Relaxed structures: SnGeSi3

In SnGeSi3, one Sn atom in 6 was replaced by Mg, Sb or Bi. All runs used one cell of 30 atoms, in which the atoms and the lattice relaxed.

SnGeSi3 (R-3m), relaxed in r2SCAN:
{"group": "R-3m", "cell": {"a": 4.04, "c": 49.654}, "sites": [["Ge", "6c", 0, 0, 0.3251], ["Si", "6c", 0, 0, 0.1284], ["Si", "6c", 0, 0, 0.277], ["Si", "6c", 0, 0, 0.4762], ["Sn", "6c", 0, 0, 0.076]]}

SnGeSi3 (started in R-3m), relaxed in PBEsol (doubtful: it relaxed to a cell whose proportions differ from the given one's by over 8%):
{"group": "C2/m", "cell": {"a": 6.977, "b": 4.029, "c": 16.677, "beta": 98.0}, "sites": [["Ge", "4i", 0.1749, 0.5, 0.0248], ["Si", "4i", 0.0237, 0.5, 0.5714], ["Si", "4i", 0.1287, 0, 0.3861], ["Si", "4i", 0.2231, 0.5, 0.1694], ["Sn", "4i", 0.0762, 0, 0.2289]]}

SnGeSi3 (started in R-3m), relaxed in HSE06:
{"group": "C2/m", "cell": {"a": 6.994, "b": 4.038, "c": 16.706, "beta": 98.03}, "sites": [["Ge", "4i", 0.1749, 0.5, 0.0246], ["Si", "4i", 0.0237, 0.5, 0.5714], ["Si", "4i", 0.1284, 0, 0.3851], ["Si", "4i", 0.2232, 0.5, 0.1695], ["Sn", "4i", 0.076, 0, 0.2279]]}

Mg substituting for Sn in SnGeSi3 (R-3m), 1 in 6, relaxed in r2SCAN:
30
Lattice="-5.9991 3.4642 -0.0008 5.9985 3.4632 0.0017 -2.0028 -1.1563 -16.7916" pbc="T T T"
Ge -0.015 -0.009 -16.351
Ge -2.003 3.476 -16.333
Ge 2.008 3.455 -16.332
Si -0.005 -0.003 -13.971
Si -2.002 3.466 -13.947
Si 2 3.461 -13.946
Sn -4.01 2.312 -12.927
Sn -0.003 2.298 -12.927
Sn 4.004 2.312 -12.917
Si -4.012 2.314 -10.324
Si -0.002 2.296 -10.323
Si 4.008 2.314 -10.316
Si -2.02 1.165 -9.595
Si 2.016 1.164 -9.595
Si -0.002 4.595 -9.595
Si -2.002 1.154 -7.23
Si 1.997 1.153 -7.23
Si -0.002 4.616 -7.229
Si -0.003 -0.002 -6.605
Si -2.003 3.463 -6.463
Si 1.997 3.462 -6.462
Mg 0.005 0.003 -4.083
Sn -2.003 3.466 -3.806
Sn 1.999 3.46 -3.806
Si -0.005 2.2 -2.774
Si -4.096 2.36 -2.775
Si 4.098 2.366 -2.775
Ge -3.987 2.299 -0.408
Ge -0.003 2.325 -0.407
Ge 3.99 2.304 -0.407

Mg substituting for Sn in SnGeSi3 (R-3m), 1 in 6, relaxed in PBEsol (doubtful: it relaxed to a cell whose proportions differ from the given one's by over 8%):
30
Lattice="-5.976 3.452 -0.0012 5.9744 3.4493 0.0023 -1.9961 -1.1525 -16.7728" pbc="T T T"
Ge -0.017 -0.01 -16.339
Ge 2 3.44 -16.308
Ge -1.997 3.464 -16.309
Si -0.004 -0.002 -13.962
Si 1.99 3.447 -13.923
Si -1.996 3.452 -13.924
Sn -4 2.305 -12.898
Sn -0.005 2.285 -12.896
Sn 3.992 2.305 -12.889
Si -4.002 2.308 -10.303
Si -0.004 2.282 -10.301
Si 3.996 2.307 -10.295
Si -2.018 1.162 -9.58
Si 2.011 1.161 -9.581
Si -0.004 4.572 -9.579
Si -2.008 1.156 -7.22
Si 2 1.154 -7.222
Si -0.005 4.584 -7.219
Si -0.004 -0.003 -6.662
Si -1.998 3.449 -6.438
Si 1.987 3.446 -6.437
Mg 0.013 0.007 -4.153
Sn 1.991 3.442 -3.784
Sn -2 3.456 -3.785
Si -0.011 2.154 -2.776
Si -4.116 2.365 -2.777
Si 4.123 2.38 -2.779
Ge -3.97 2.289 -0.411
Ge -0.005 2.319 -0.41
Ge 3.977 2.296 -0.411

Sb substituting for Sn in SnGeSi3 (R-3m), 1 in 6, relaxed in r2SCAN:
30
Lattice="-6.0647 3.5018 -0.0008 6.0644 3.5013 0.0016 -2.0248 -1.169 -16.5" pbc="T T T"
Ge 0.002 0.001 -16.081
Ge -2.025 3.494 -16.083
Ge 2.013 3.503 -16.082
Si 0 0 -13.689
Si -2.024 3.497 -13.692
Si 2.016 3.502 -13.691
Sn -4.045 2.333 -12.716
Sn -0.003 2.334 -12.715
Sn 4.039 2.332 -12.723
Si -4.044 2.333 -10.112
Si -0.002 2.334 -10.111
Si 4.04 2.332 -10.114
Si -2.017 1.161 -9.433
Si 2.012 1.162 -9.432
Si -0.003 4.676 -9.432
Si -2.032 1.171 -7.075
Si 2.029 1.171 -7.074
Si -0.002 4.658 -7.074
Si -0.002 -0.001 -6.45
Si -2.024 3.501 -6.409
Si 2.019 3.5 -6.408
Sb 0 0 -3.786
Sn -2.022 3.501 -3.817
Sn 2.021 3.501 -3.816
Si -4.03 2.327 -2.776
Si -0.001 2.349 -2.775
Si 4.029 2.326 -2.774
Ge -4.054 2.341 -0.382
Ge 0 2.321 -0.381
Ge 4.055 2.341 -0.38

Sb substituting for Sn in SnGeSi3 (R-3m), 1 in 6, relaxed in PBEsol (doubtful: it relaxed to a cell whose proportions differ from the given one's by over 8%):
30
Lattice="-6.0499 3.4932 -0.0008 6.0497 3.4928 0.0015 -2.0197 -1.1661 -16.4539" pbc="T T T"
Ge 0.004 0.002 -16.033
Ge -2.02 3.483 -16.037
Ge 2.006 3.495 -16.036
Si 0.001 0.001 -13.644
Si -2.019 3.488 -13.648
Si 2.011 3.494 -13.648
Sn -4.034 2.327 -12.669
Sn -0.002 2.329 -12.669
Sn 4.029 2.326 -12.679
Si -4.033 2.326 -10.074
Si -0.002 2.33 -10.073
Si 4.029 2.326 -10.078
Si -2.011 1.158 -9.408
Si 2.007 1.159 -9.407
Si -0.003 4.666 -9.407
Si -2.027 1.168 -7.055
Si 2.024 1.169 -7.055
Si -0.002 4.647 -7.054
Si -0.001 -0.001 -6.439
Si -2.018 3.492 -6.402
Si 2.015 3.492 -6.401
Sb -0.001 0 -3.787
Sn -2.017 3.493 -3.818
Sn 2.016 3.493 -3.817
Si -4.019 2.32 -2.773
Si -0.001 2.345 -2.772
Si 4.018 2.32 -2.771
Ge -4.045 2.337 -0.38
Ge 0.001 2.314 -0.38
Ge 4.046 2.336 -0.379

Bi substituting for Sn in SnGeSi3 (R-3m), 1 in 6, relaxed in r2SCAN:
30
Lattice="-6.0762 3.5092 -0.0005 6.0752 3.5075 0.001 -2.0272 -1.1704 -16.579" pbc="T T T"
Ge -0.001 -0.001 -16.146
Ge -2.028 3.507 -16.141
Ge 2.022 3.507 -16.14
Si -0.003 -0.002 -13.754
Si -2.027 3.51 -13.747
Si 2.025 3.506 -13.746
Sn -4.055 2.34 -12.783
Sn -0.002 2.335 -12.782
Sn 4.051 2.339 -12.777
Si -4.057 2.342 -10.176
Si -0.002 2.332 -10.175
Si 4.053 2.34 -10.171
Si -2.027 1.169 -9.492
Si 2.022 1.167 -9.491
Si -0.002 4.677 -9.491
Si -2.042 1.179 -7.133
Si 2.04 1.178 -7.133
Si -0.001 4.659 -7.133
Si -0.001 -0.001 -6.596
Si -2.027 3.508 -6.427
Si 2.024 3.507 -6.427
Bi 0 0 -3.831
Sn -2.026 3.509 -3.817
Sn 2.025 3.508 -3.817
Si -3.994 2.306 -2.753
Si 3.993 2.305 -2.752
Si -0.001 2.405 -2.753
Ge -4.052 2.34 -0.364
Ge -0.001 2.338 -0.363
Ge 4.053 2.34 -0.363

Bi substituting for Sn in SnGeSi3 (R-3m), 1 in 6, relaxed in PBEsol (doubtful: it relaxed to a cell whose proportions differ from the given one's by over 8%):
30
Lattice="-6.0619 3.5012 -0.0008 6.0607 3.4992 0.0016 -2.0237 -1.1684 -16.5217" pbc="T T T"
Ge -0.001 -0.001 -16.089
Ge -2.024 3.497 -16.084
Ge 2.015 3.499 -16.083
Si -0.004 -0.002 -13.7
Si -2.023 3.501 -13.693
Si 2.019 3.498 -13.692
Sn -4.046 2.334 -12.727
Sn -0.003 2.329 -12.726
Sn 4.04 2.332 -12.722
Si -4.048 2.335 -10.129
Si -0.003 2.327 -10.128
Si 4.042 2.334 -10.124
Si -2.022 1.165 -9.459
Si 2.016 1.164 -9.459
Si -0.003 4.666 -9.458
Si -2.04 1.177 -7.107
Si 2.036 1.175 -7.106
Si -0.002 4.646 -7.106
Si -0.002 -0.001 -6.576
Si -2.023 3.5 -6.418
Si 2.018 3.498 -6.417
Bi 0 0 -3.83
Sn -2.021 3.501 -3.82
Sn 2.02 3.499 -3.819
Si -3.983 2.299 -2.751
Si -0.001 2.401 -2.75
Si 3.982 2.299 -2.75
Ge -4.044 2.335 -0.363
Ge -0.001 2.33 -0.362
Ge 4.046 2.336 -0.362

Bi substituting for Sn in SnGeSi3 (R-3m), 1 in 6, relaxed in HSE06:
30
Lattice="-6.0636 3.4757 -0.0041 6.0854 3.5134 0.0082 -2.0454 -1.1809 -16.5585" pbc="T T T"
Ge -0.014 -0.008 -16.115
Ge -2.028 3.478 -16.11
Ge 2.019 3.493 -16.106
Si -0.018 -0.011 -13.72
Si -2.03 3.481 -13.713
Si 2.021 3.49 -13.709
Sn -4.057 2.312 -12.752
Sn -0.004 2.32 -12.748
Sn 4.048 2.337 -12.737
Si -4.063 2.31 -10.152
Si -0.009 2.316 -10.147
Si 4.048 2.337 -10.136
Si -2.027 1.156 -9.479
Si 2.018 1.165 -9.471
Si 0.009 4.655 -9.475
Si -2.05 1.164 -7.127
Si 2.035 1.175 -7.118
Si 0.005 4.631 -7.123
Si -0.003 -0.002 -6.603
Si -2.014 3.487 -6.426
Si 2.035 3.502 -6.422
Bi -0.008 -0.005 -3.845
Sn -2.017 3.483 -3.824
Sn 2.03 3.501 -3.82
Si -3.992 2.292 -2.77
Si 4.002 2.311 -2.76
Si 0.011 2.386 -2.766
Ge -4.047 2.318 -0.378
Ge 0.005 2.325 -0.374
Ge 4.059 2.344 -0.369
